Relaxed structures: AlSb

In AlSb, every Sb atom was replaced by N, P or As. Each began in the structure of AlSb, and the atoms and the lattice relaxed within its symmetry.

AlN (Pa-3), relaxed in PBEsol (VASP):
{"group": "Pa-3", "cell": {"a": 5.43}, "sites": [["Al", "8c", 0.1576, 0.6576, 0.8424], ["N", "8c", 0.1476, 0.1476, 0.1476]]}
